Relaxed structures: CaTlTeI

One point defect at a time was put into CaTlTeI: Ca vacancy; Te vacancy; I interstitial. The perfect cell has 28 atoms. Its lattice was held, and the atoms relaxed.

CaTlTeI (R3m), relaxed in rVV10:
{"group": "R3m", "cell": {"a": 4.556, "c": 25.317}, "sites": [["Ca", "3a", 0, 0, 0.8096], ["I", "3a", 0, 0, 0.2181], ["Te", "3a", 0, 0, 0.4091], ["Tl", "3a", 0, 0, 0.9959]]}

A neutral Ca vacancy in CaTlTeI (R3m), 28-atom cell, spin-polarized, relaxed in r2SCAN+rVV10:
{"group": "R3", "cell": {"a": 11.933, "c": 25.326}, "sites": [["Ca", "9b", 0.0534, 0.2428, 0.4275], ["Ca", "9b", 0.1367, 0.7157, 0.7607], ["I", "3a", 0, 0, 0.3551], ["I", "9b", 0.0457, 0.2369, 0.0222], ["I", "9b", 0.1384, 0.7183, 0.3525], ["Te", "3a", 0, 0, 0.1623], ["Te", "9b", 0.0464, 0.2306, 0.8315], ["Te", "9b", 0.1469, 0.7181, 0.1639], ["Tl", "3a", 0, 0, 0.5804], ["Tl", "9b", 0.0403, 0.2388, 0.2361], ["Tl", "9b", 0.138, 0.7144, 0.5759]]}

A neutral Ca vacancy in CaTlTeI (R3m), 28-atom cell, spin-polarized, relaxed in rVV10 (doubtful):
{"group": "R3", "cell": {"a": 12.055, "c": 25.317}, "sites": [["Ca", "9b", 0.0496, 0.8023, 0.3346], ["Ca", "9b", 0.1431, 0.4238, 0.6678], ["I", "3a", 0, 0, 0.0746], ["I", "9b", 0.0527, 0.806, 0.7434], ["I", "9b", 0.1426, 0.4302, 0.0738], ["Te", "3a", 0, 0, 0.2674], ["Te", "9b", 0.0506, 0.8136, 0.9318], ["Te", "9b", 0.1483, 0.4357, 0.2645], ["Tl", "3a", 0, 0, 0.8461], ["Tl", "9b", 0.0468, 0.805, 0.5184], ["Tl", "9b", 0.1371, 0.4293, 0.857]]}

A neutral Te vacancy in CaTlTeI (R3m), 28-atom cell, relaxed in r2SCAN+rVV10:
{"group": "R3", "cell": {"a": 11.933, "c": 25.326}, "sites": [["Ca", "3a", 0, 0, 0.4785], ["Ca", "9b", 0.0491, 0.2384, 0.146], ["Ca", "9b", 0.1394, 0.715, 0.4751], ["I", "3a", 0, 0, 0.0748], ["I", "9b", 0.0476, 0.2376, 0.738], ["I", "9b", 0.1453, 0.7175, 0.0701], ["Te", "9b", 0.0514, 0.2417, 0.546], ["Te", "9b", 0.1416, 0.7188, 0.8801], ["Tl", "3a", 0, 0, 0.291], ["Tl", "9b", 0.0341, 0.18, 0.9369], ["Tl", "9b", 0.1435, 0.7166, 0.2913]]}

A neutral Te vacancy in CaTlTeI (R3m), 28-atom cell, relaxed in rVV10:
{"group": "R3", "cell": {"a": 12.055, "c": 25.317}, "sites": [["Ca", "3a", 0, 0, 0.2361], ["Ca", "9b", 0.0483, 0.8056, 0.9061], ["Ca", "9b", 0.1437, 0.4281, 0.2356], ["I", "3a", 0, 0, 0.6415], ["I", "9b", 0.051, 0.8122, 0.312], ["I", "9b", 0.1443, 0.4302, 0.6439], ["Te", "9b", 0.0516, 0.8085, 0.5019], ["Te", "9b", 0.143, 0.425, 0.8355], ["Tl", "3a", 0, 0, 0.4224], ["Tl", "9b", 0.0513, 0.8109, 0.0886], ["Tl", "9b", 0.1835, 0.481, 0.4401]]}

A neutral I interstitial in CaTlTeI (R3m), 28-atom cell, spin-polarized, relaxed in r2SCAN+rVV10:
29
Lattice="-2.255 6.5097 -8.4419 4.5101 5.2078 8.4419 6.7651 -1.3019 -8.4419" pbc="T T T"
I 4.275 5.018 -11.467
Tl 6.605 6.372 -8.662
Tl 4.451 2.769 -8.553
Tl 2.201 6.682 -8.54
Te 6.626 8.988 -6.807
Te -0.04 5.143 -6.661
Te 6.566 1.175 -6.595
Te 4.357 5.201 -6.582
Ca 8.929 7.725 -5.133
Ca 4.37 -0.259 -4.975
Ca 6.617 3.835 -4.937
Ca 2.084 3.904 -4.886
Ca 4.366 7.798 -4.928
Ca -0.263 7.62 -4.768
I 4.233 2.374 -3.29
I 6.746 6.614 -3.286
I -0.196 2.538 -3.099
I 8.789 2.502 -3.025
I 4.376 10.336 -3.022
I 2.138 6.381 -2.946
I 5.366 4.371 -0.67
Tl 8.412 4.825 -0.568
Tl 4.439 7.64 -0.263
Tl 2.429 11.636 -0.169
Tl 2.162 3.656 -0.118
Te 2.128 6.35 1.709
Te 6.675 6.449 1.89
Te 4.185 2.407 2.133
Ca 4.342 5.108 3.528

A neutral I interstitial in CaTlTeI (R3m), 28-atom cell, spin-polarized, relaxed in rVV10:
29
Lattice="-2.2782 6.5766 -8.439 4.5564 5.2613 8.439 6.8346 -1.3153 -8.439" pbc="T T T"
I 4.395 5.156 -11.499
Tl 6.696 6.324 -8.652
Tl 4.525 2.851 -8.551
Tl 2.357 6.682 -8.576
Te 6.71 9.047 -6.878
Te -0.02 5.188 -6.742
Te 6.627 1.302 -6.482
Te 4.458 5.208 -6.419
Ca 9.038 7.862 -5.147
Ca 4.403 -0.334 -5.045
Ca 2.058 3.909 -4.921
Ca -0.197 7.738 -4.87
Ca 4.406 7.91 -4.949
Ca 6.592 3.898 -4.515
I 3.982 2.146 -3.267
I 6.838 6.958 -3.193
I -0.224 2.609 -3.084
I 9.011 2.439 -2.957
I 2.131 6.447 -2.991
I 4.401 10.398 -2.994
I 5.516 4.247 -1.069
Tl 8.512 4.908 -0.583
Tl 4.368 7.626 -0.251
Tl 0.232 0.073 -0.206
Tl 2.143 3.802 -0.121
Te 6.692 6.473 1.83
Te 2.059 6.391 1.906
Te 4.295 2.499 2.005
Ca 4.392 5.155 3.565
